Relaxed structures: W3Mo5N8

One point defect at a time was put into W3Mo5N8: N vacancy (site 3 of 6); N vacancy (site 5 of 6); N vacancy (site 6 of 6). The perfect cell has 32 atoms. Its lattice was held, and the atoms relaxed.

W3Mo5N8 (Cm), relaxed in r2SCAN:
{"group": "Cm", "cell": {"a": 10.028, "b": 5.717, "c": 5.644, "beta": 90.02}, "sites": [["Mo", "2a", 0.0136, 0, 0.507], ["Mo", "4b", 0.237, 0.264, 0.5108], ["Mo", "4b", 0.2627, 0.2375, 0.0109], ["N", "2a", 0.163, 0.5, 0.7831], ["N", "2a", 0.1647, 0, 0.7688], ["N", "2a", 0.3354, 0.5, 0.2677], ["N", "2a", 0.3366, 0, 0.2843], ["N", "4b", 0.0825, 0.2518, 0.2409], ["N", "4b", 0.4184, 0.2479, 0.7435], ["W", "2a", 0.0131, 0.5, 0.5077], ["W", "2a", 0.4857, 0.5, 0.0072], ["W", "2a", 0.4866, 0, 0.008]]}

A neutral N vacancy (site 3 of 6) in W3Mo5N8 (Cm), 32-atom cell, relaxed in r2SCAN:
31
Lattice="0 -5.717 0 -5.014 2.8585 -0.0007 -0.0017 0 -11.2876" pbc="T T T"
W -4.897 -2.858 -11.25
Mo -2.617 -1.355 -11.235
W -4.875 0 -11.239
Mo -2.617 1.355 -11.235
N -0.816 -4.297 -9.909
N -0.816 -1.42 -9.909
N -3.319 -2.858 -9.806
N -3.381 0 -9.69
Mo -2.425 -4.22 -8.419
Mo -4.97 -2.858 -8.441
W -0.158 -2.858 -8.417
Mo -2.425 -1.497 -8.419
N -4.214 -1.419 -7.056
N -4.214 1.419 -7.056
N -1.646 -2.858 -6.888
W -4.967 -2.858 -5.573
Mo -2.635 -1.408 -5.58
W -4.871 0 -5.604
Mo -2.635 1.408 -5.58
N -0.841 -4.269 -4.269
N -0.841 -1.448 -4.269
N -3.377 -2.858 -4.17
N -3.359 0 -4.054
Mo -2.392 -4.211 -2.758
W -0.139 -2.858 -2.779
Mo -2.392 -1.506 -2.758
Mo -0.108 0 -2.772
N -4.194 -1.414 -1.443
N -4.194 1.414 -1.443
N -1.643 0 -1.315
N -1.633 -2.858 -1.217

A neutral N vacancy (site 3 of 6) in W3Mo5N8 (Cm), 32-atom cell, relaxed in PBE:
31
Lattice="0 -5.7374 0 -4.9897 2.8687 0.0006 0.0015 0 -11.3814" pbc="T T T"
W -4.923 -2.869 -11.332
Mo -2.564 -1.382 -11.337
W -4.872 0 -11.328
Mo -2.564 1.382 -11.337
N -0.807 -4.307 -9.963
N -0.807 -1.43 -9.963
N -3.314 -2.869 -9.89
N -3.344 0 -9.805
Mo -2.438 -4.248 -8.499
Mo -4.94 -2.869 -8.495
W -0.109 -2.869 -8.481
Mo -2.438 -1.49 -8.499
N -4.182 -1.424 -7.098
N -4.182 1.424 -7.098
N -1.643 -2.869 -6.981
W -4.978 -2.869 -5.613
Mo -2.582 -1.419 -5.631
W -4.885 0 -5.648
Mo -2.582 1.419 -5.631
N -0.832 -4.29 -4.276
N -0.832 -1.447 -4.276
N -3.349 -2.869 -4.236
N -3.339 0 -4.116
Mo -2.425 -4.235 -2.788
W -0.113 -2.869 -2.798
Mo -2.425 -1.503 -2.788
Mo -0.047 0 -2.776
N -4.177 -1.422 -1.425
N -1.646 0 -1.353
N -4.177 1.422 -1.425
N -1.631 -2.869 -1.261

A neutral N vacancy (site 5 of 6) in W3Mo5N8 (Cm), 32-atom cell, relaxed in r2SCAN:
31
Lattice="0 -5.717 0 -5.014 2.8585 -0.0007 -0.0017 0 -11.2876" pbc="T T T"
W -4.871 -2.858 -11.248
Mo -2.617 -1.482 -11.238
W -4.883 0 -11.246
Mo -2.617 1.482 -11.238
N -0.814 -4.263 -9.918
N -0.814 -1.454 -9.918
N -3.327 0 -9.78
N -3.365 -2.858 -9.713
Mo -2.41 -4.321 -8.414
Mo -2.41 -1.396 -8.414
W -4.991 0 -8.434
Mo -0.147 0 -8.421
N -4.214 -1.416 -7.061
N -4.214 1.416 -7.061
N -1.652 0 -6.892
W -4.871 -2.858 -5.611
Mo -2.64 -1.44 -5.581
W -4.982 0 -5.582
Mo -2.64 1.44 -5.581
N -0.846 -4.288 -4.275
N -0.846 -1.428 -4.275
N -3.398 0 -4.154
N -3.347 -2.858 -4.08
Mo -2.394 -4.342 -2.759
W -0.121 -2.858 -2.776
Mo -2.394 -1.375 -2.759
Mo -0.134 0 -2.786
N -4.195 -1.419 -1.45
N -4.195 1.419 -1.45
N -1.631 -2.858 -1.305
N -1.641 0 -1.228

A neutral N vacancy (site 5 of 6) in W3Mo5N8 (Cm), 32-atom cell, relaxed in PBE:
31
Lattice="0 -5.7374 0 -4.9897 2.8687 0.0006 0.0015 0 -11.3814" pbc="T T T"
W -4.871 -2.869 -11.334
Mo -2.565 -1.475 -11.341
W -4.913 0 -11.33
Mo -2.565 1.475 -11.341
N -0.807 -4.284 -9.968
N -0.807 -1.454 -9.968
N -3.319 0 -9.877
N -3.331 -2.869 -9.823
Mo -2.431 -1.396 -8.498
W -4.945 0 -8.493
Mo -0.101 0 -8.482
Mo -2.431 1.396 -8.498
N -4.184 -1.426 -7.1
N -4.184 1.426 -7.1
N -1.649 0 -6.983
W -4.886 -2.869 -5.652
Mo -2.586 -1.441 -5.633
W -4.986 0 -5.622
Mo -2.586 1.441 -5.633
N -0.836 -4.299 -4.28
N -0.836 -1.438 -4.28
N -3.365 0 -4.224
N -3.327 -2.869 -4.137
W -0.056 -2.869 -2.783
Mo -2.426 -1.378 -2.791
Mo -0.109 0 -2.803
Mo -2.426 1.378 -2.791
N -1.635 -2.869 -1.353
N -4.18 -1.424 -1.43
N -4.18 1.424 -1.43
N -1.638 0 -1.266

A neutral N vacancy (site 6 of 6) in W3Mo5N8 (Cm), 32-atom cell, relaxed in r2SCAN:
31
Lattice="0 -5.717 0 -5.014 2.8585 -0.0007 -0.0017 0 -11.2876" pbc="T T T"
W -0.029 -2.858 -11.256
W -4.863 -2.858 -11.242
Mo -2.603 -1.468 -11.238
Mo -2.603 1.468 -11.238
N -0.814 -4.279 -9.893
N -0.814 -1.438 -9.893
N -3.362 -2.858 -9.721
Mo -2.372 -4.296 -8.401
W -0.04 -2.858 -8.404
Mo -2.372 -1.421 -8.401
Mo -0.138 0 -8.434
N -4.178 -1.426 -7.086
N -4.178 1.426 -7.086
N -1.617 -2.858 -6.976
N -1.661 0 -6.89
W -4.874 -2.858 -5.608
Mo -2.623 -1.481 -5.582
W -4.894 0 -5.597
Mo -2.623 1.481 -5.582
N -0.826 -4.281 -4.288
N -0.826 -1.436 -4.288
N -3.369 -2.858 -4.062
N -3.381 0 -4.124
Mo -2.399 -4.339 -2.774
W -0.13 -2.858 -2.783
Mo -2.399 -1.378 -2.774
Mo -0.138 0 -2.783
N -4.206 -1.4 -1.437
N -4.206 1.4 -1.437
N -1.685 -2.858 -1.317
N -1.646 0 -1.238

A neutral N vacancy (site 6 of 6) in W3Mo5N8 (Cm), 32-atom cell, relaxed in PBE:
31
Lattice="0 -5.7374 0 -4.9897 2.8687 0.0006 0.0015 0 -11.3814" pbc="T T T"
W -4.887 -2.869 -11.327
W -0.029 -2.869 -11.335
Mo -2.554 -1.469 -11.343
Mo -2.554 1.469 -11.343
N -0.812 -4.297 -9.955
N -0.812 -1.44 -9.955
N -3.339 -2.869 -9.836
Mo -2.398 -4.305 -8.477
W -0.008 -2.869 -8.466
Mo -2.398 -1.432 -8.477
Mo -0.1 0 -8.499
N -1.622 -2.869 -7.067
N -4.159 -1.428 -7.118
N -4.159 1.428 -7.118
N -1.657 0 -6.978
Mo -2.565 -4.259 -5.637
W -4.88 -2.869 -5.647
Mo -2.565 -1.479 -5.637
W -4.925 0 -5.628
N -0.815 -4.296 -4.289
N -0.815 -1.442 -4.289
N -3.35 0 -4.184
N -3.349 -2.869 -4.127
Mo -2.418 -4.328 -2.806
W -0.076 -2.869 -2.795
Mo -2.418 -1.409 -2.806
Mo -0.115 0 -2.801
N -4.184 -1.413 -1.422
N -4.184 1.413 -1.422
N -1.661 -2.869 -1.337
N -1.658 0 -1.286
